Tetragonal SrPbO2 from first principles

SrPbO2 was built from BaCaO2 (P-6m2; itself made from BaO by substitution) by replacing Ba by Sr, then relaxing it anew from a structure of space group P4/mmm, then replacing Ca by Pb.

PBEsol: plane-wave DFT (VASP), gave the structure
r2SCAN0: hybrid DFT (VASP), at the PBEsol geometry
MACE-MPA-0: machine-learned potential, relaxed for itself
r2SCAN: meta-GGA DFT (VASP), at the PBEsol geometry

Computing times, on virtual CPUs of a shared server
Method | k-points | One run
PBEsol (VASP) | 10×10×7 | 59 s on 1 CPU
r2SCAN (VASP) | 10×10×7 | 6.2 min on 1 CPU
r2SCAN0 (VASP) | 6×6×4 | 5.4 min on 8 CPUs
MACE-MPA-0 | n/a | under 1 s on 1 CPU
One run is the wall time to compute the 4-atom cell from scratch, at fixed geometry with those k-points, plus any analysis of its bands, orbitals and charges, which differs between methods.

A machine-learned potential finds that this structure, once disturbed, distorts and gains at least 27 meV per atom. Spin-orbit coupling is left out of the properties listed below, though the crystal holds Pb.

The crystal is tetragonal (P4/mmm). Its primitive cell in extended XYZ format, in Å:
4
Lattice="3.6521 0 0 0 3.6521 0 0 0 5.1334" pbc="T T T"
O 0 0 0
O 1.826 1.826 2.567
Pb 0 0 2.567
Sr 1.826 1.826 0

Sr has 6 O at 2.57 to 2.58 Å; Pb has 6 O at 2.57 to 2.58 Å.

At 0 K, PBEsol finds it unstable, with imaginary vibration at the zone centre (down to 141i cm⁻¹).

Property | Method and value
Band gap (eV) | PBEsol gives 0.14, r2SCAN0 gives 1.61, r2SCAN gives 0.47
Formation energy (eV/atom) | PBEsol gives −1.954, MACE-MPA-0 gives −1.988
Volume per atom (Å³) | PBEsol gives 17.12, MACE-MPA-0 gives 18.03
Bulk modulus (GPa) | PBEsol gives 98, MACE-MPA-0 gives 85
Harmonic-mean electron mass (m_e) | r2SCAN gives 0.130
Harmonic-mean hole mass (m_e) | r2SCAN gives 0.12
Shear modulus (GPa) | PBEsol gives 49, MACE-MPA-0 gives 40
Debye temperature from elasticity (K) | PBEsol gives 320, MACE-MPA-0 gives 293

The PBEsol gap is so narrow that the bands may be crossed or inverted.